Monoclinic TaTi3CN from first principles

TaTi3CN was derived from TaMo3CN (Cm; itself made from Mo2N by substitution) by replacing Mo by Ti.

r2SCAN: meta-GGA DFT (our DFT code), gave the structure
PBEsol: plane-wave DFT (our DFT code), relaxed for itself

Computing times, on virtual CPUs of a shared AMD EPYC server
Method | k-points | One run
r2SCAN (our DFT code) | 14×14×8 | 3.4 min on 1 CPU
PBEsol (our DFT code) | 14×14×8 | 2.2 min on 1 CPU
OFR2 (VASP) | 14×14×8 | not given
r2SCAN+SOC (our DFT code) | 14×14×8 | 4.1 min on 8 CPUs
HSE06 (our DFT code) | 11×11×7 | 1.7 min on 8 CPUs
HSEsol+SOC (our DFT code) | 11×11×7 | 6.3 min on 16 CPUs
One run is the wall time to compute the 6-atom cell from scratch, at fixed geometry with those k-points, plus any analysis of its bands, orbitals and charges, which differs between methods.

The formation energy's elemental references include diamond-cubic C. The plasma energy is the unscreened one, from the bands' slopes on the Fermi surface, which was sampled on a fine grid of its own, and not on the k-mesh. It is not the plasmon's energy, which is shifted by transitions between bands. Among metals that have been measured, Drude fits to optical data mostly come within 10% of such values for simple and noble metals. They are up to about 40% lower for transition metals and their compounds, and lower still for strongly correlated ones. The mean over directions is a root mean square. Spin-orbit coupling can matter with Ta: in tests on metals with 5d elements, it lowered the plasma energy by 5% typically and 17% at most. The product ρλ of resistivity and mean free path follows from the Fermi surface alone, which was sampled on a fine grid of its own, and not on the k-mesh. It assumes one mean free path λ for all electrons, and gives neither ρ nor λ by itself. The smaller it is, the less resistivity a thin film's or wire's surfaces add. As a guide to real films it is rough: among metals that have been measured, fits to resistivity against thickness match it for some, and are larger for most, at times tenfold. The mean over directions is a harmonic one. Spin-orbit coupling can matter with Ta: in tests on W and Pt, it raised ρλ by 10 to 25%.

The crystal is monoclinic (Cm). Its primitive cell in extended XYZ format, in Å:
6
Lattice="4.8778 -1.5215 -0.0159 4.8778 1.5215 -0.0159 -0.7961 0 5.2625" pbc="T T T"
C 4.472 0 2.625
N 8.922 0 5.218
Ti 3.612 0 0.676
Ti 8.107 0 3.318
Ti 5.332 0 4.564
Ta 0.913 0 1.908

At 0 K, PBEsol finds an imaginary vibration in a supercell of 300 atoms, which may only come from too few k-points.

Formation energy (eV/atom): r2SCAN gives −1.017, PBEsol gives −0.996
Volume per atom (Å³): r2SCAN gives 13.01, PBEsol gives 12.74
Drude plasma energy (mean over directions), in eV: r2SCAN gives 3.57, PBEsol gives 3.79
Resistivity times mean free path, ρλ (mean over directions), in 10⁻¹⁶ Ω m²: r2SCAN gives 12.4, PBEsol gives 11.7

It has no band gap in r2SCAN, and the states at the Fermi level are mainly Ti d. It has none in HSE06 or HSEsol+SOC either.